Relaxed structures: Li7TaO6

In Li7TaO6, one Li atom in 14 (site 1 of 3) was replaced by Mn or Co. All runs used one cell of 28 atoms, in which the atoms and the lattice relaxed.

Li7TaO6 (R3), relaxed in LDA+U (our DFT code):
{"group": "R3", "cell": {"a": 5.431, "c": 14.386}, "sites": [["Li", "3a", 0, 0, 0.9997], ["Li", "9b", 0.055, 0.3404, 0.8717], ["Li", "9b", 0.0614, 0.6826, 0.1037], ["O", "9b", 0.0111, 0.7138, 0.572], ["O", "9b", 0.0185, 0.3867, 0.4025], ["Ta", "3a", 0, 0, 0.6535]]}

Mn substituting for Li (site 1 of 3) in Li7TaO6 (R3), 1 in 14, spin-polarized, relaxed in r2SCAN (our DFT code):
{"group": "R3", "cell": {"a": 5.509, "c": 29.735}, "sites": [["Li", "3a", 0, 0, 0.0003], ["Li", "9b", 0.0542, 0.7048, 0.5663], ["Li", "9b", 0.0571, 0.714, 0.0629], ["Li", "9b", 0.0575, 0.384, 0.4459], ["Li", "9b", 0.0586, 0.3782, 0.9491], ["Mn", "3a", 0, 0, 0.5037], ["O", "9b", 0.012, 0.2961, 0.7129], ["O", "9b", 0.0133, 0.3023, 0.215], ["O", "9b", 0.0175, 0.6361, 0.797], ["O", "9b", 0.0203, 0.6332, 0.2997], ["Ta", "3a", 0, 0, 0.1732], ["Ta", "3a", 0, 0, 0.6733]]}

Mn substituting for Li (site 1 of 3) in Li7TaO6 (R3), 1 in 14, spin-polarized, relaxed in PBEsol (VASP):
{"group": "R3", "cell": {"a": 5.52, "c": 29.649}, "sites": [["Li", "3a", 0, 0, 0.9995], ["Li", "9b", 0.0096, 0.284, 0.2203], ["Li", "9b", 0.0097, 0.6196, 0.2705], ["Li", "9b", 0.0123, 0.624, 0.7675], ["Li", "9b", 0.0152, 0.2879, 0.7174], ["Mn", "3a", 0, 0, 0.4972], ["O", "9b", 0.045, 0.3694, 0.4519], ["O", "9b", 0.0488, 0.3706, 0.9537], ["O", "9b", 0.0492, 0.695, 0.5359], ["O", "9b", 0.0542, 0.7005, 0.0336], ["Ta", "3a", 0, 0, 0.3268], ["Ta", "3a", 0, 0, 0.8266]]}

Mn substituting for Li (site 1 of 3) in Li7TaO6 (R3), 1 in 14, spin-polarized, relaxed in LDA+U (our DFT code):
{"group": "R3", "cell": {"a": 5.429, "c": 29.344}, "sites": [["Li", "3a", 0, 0, 0.0006], ["Li", "9b", 0.0544, 0.7029, 0.5666], ["Li", "9b", 0.0558, 0.7123, 0.0629], ["Li", "9b", 0.0571, 0.3828, 0.4457], ["Li", "9b", 0.0579, 0.378, 0.949], ["Mn", "3a", 0, 0, 0.5043], ["O", "9b", 0.0126, 0.2985, 0.7131], ["O", "9b", 0.0139, 0.3033, 0.2152], ["O", "9b", 0.0177, 0.6374, 0.7968], ["O", "9b", 0.0181, 0.633, 0.2994], ["Ta", "3a", 0, 0, 0.173], ["Ta", "3a", 0, 0, 0.6731]]}

Mn substituting for Li (site 1 of 3) in Li7TaO6 (R3), 1 in 14, spin-polarized, relaxed in r2SCAN+rVV10 (our DFT code):
{"group": "R3", "cell": {"a": 5.493, "c": 29.657}, "sites": [["Li", "3a", 0, 0, 0.0007], ["Li", "9b", 0.0544, 0.7042, 0.5664], ["Li", "9b", 0.0571, 0.7134, 0.0629], ["Li", "9b", 0.0578, 0.3839, 0.4459], ["Li", "9b", 0.0589, 0.3782, 0.9491], ["Mn", "3a", 0, 0, 0.5039], ["O", "9b", 0.0122, 0.2969, 0.7129], ["O", "9b", 0.0129, 0.3026, 0.215], ["O", "9b", 0.0171, 0.6366, 0.797], ["O", "9b", 0.0198, 0.6334, 0.2997], ["Ta", "3a", 0, 0, 0.1731], ["Ta", "3a", 0, 0, 0.6732]]}

Co substituting for Li (site 1 of 3) in Li7TaO6 (R3), 1 in 14, spin-polarized, relaxed in r2SCAN (our DFT code):
{"group": "R3", "cell": {"a": 5.523, "c": 29.304}, "sites": [["Co", "3a", 0, 0, 0.4962], ["Li", "3a", 0, 0, 0.0006], ["Li", "9b", 0.0044, 0.6167, 0.2698], ["Li", "9b", 0.0052, 0.6165, 0.7686], ["Li", "9b", 0.0169, 0.2876, 0.718], ["Li", "9b", 0.0207, 0.2916, 0.2188], ["O", "9b", 0.0457, 0.3762, 0.4526], ["O", "9b", 0.0478, 0.3723, 0.9534], ["O", "9b", 0.0521, 0.6904, 0.5353], ["O", "9b", 0.0557, 0.7014, 0.0343], ["Ta", "3a", 0, 0, 0.3266], ["Ta", "3a", 0, 0, 0.8268]]}

Co substituting for Li (site 1 of 3) in Li7TaO6 (R3), 1 in 14, spin-polarized, relaxed in PBEsol (VASP):
{"group": "R3", "cell": {"a": 5.525, "c": 29.293}, "sites": [["Co", "3a", 0, 0, 0.497], ["Li", "3a", 0, 0, 0.0001], ["Li", "9b", 0.0043, 0.6161, 0.7689], ["Li", "9b", 0.0063, 0.618, 0.27], ["Li", "9b", 0.0173, 0.2878, 0.7178], ["Li", "9b", 0.0201, 0.2909, 0.2185], ["O", "9b", 0.0449, 0.3752, 0.4527], ["O", "9b", 0.0478, 0.3715, 0.9534], ["O", "9b", 0.0515, 0.6918, 0.5351], ["O", "9b", 0.0552, 0.7011, 0.0342], ["Ta", "3a", 0, 0, 0.3267], ["Ta", "3a", 0, 0, 0.8267]]}

Co substituting for Li (site 1 of 3) in Li7TaO6 (R3), 1 in 14, spin-polarized, relaxed in LDA+U (our DFT code):
{"group": "R3", "cell": {"a": 5.442, "c": 28.895}, "sites": [["Co", "3a", 0, 0, 0.4958], ["Li", "3a", 0, 0, 0.0003], ["Li", "9b", 0.0048, 0.6184, 0.2697], ["Li", "9b", 0.0061, 0.6182, 0.7686], ["Li", "9b", 0.0165, 0.2881, 0.7182], ["Li", "9b", 0.0212, 0.2932, 0.2189], ["O", "9b", 0.0448, 0.3739, 0.4524], ["O", "9b", 0.046, 0.37, 0.9531], ["O", "9b", 0.0508, 0.6903, 0.5356], ["O", "9b", 0.0538, 0.7016, 0.0345], ["Ta", "3a", 0, 0, 0.3268], ["Ta", "3a", 0, 0, 0.827]]}

Co substituting for Li (site 1 of 3) in Li7TaO6 (R3), 1 in 14, spin-polarized, relaxed in r2SCAN+rVV10 (our DFT code):
{"group": "R3", "cell": {"a": 5.505, "c": 29.238}, "sites": [["Co", "3a", 0, 0, 0.496], ["Li", "3a", 0, 0, 0.0002], ["Li", "9b", 0.005, 0.6174, 0.2698], ["Li", "9b", 0.0058, 0.6171, 0.7686], ["Li", "9b", 0.0172, 0.2877, 0.718], ["Li", "9b", 0.0207, 0.2916, 0.2189], ["O", "9b", 0.0449, 0.3756, 0.4526], ["O", "9b", 0.0471, 0.3714, 0.9534], ["O", "9b", 0.0512, 0.6901, 0.5354], ["O", "9b", 0.0549, 0.7011, 0.0343], ["Ta", "3a", 0, 0, 0.3267], ["Ta", "3a", 0, 0, 0.8269]]}
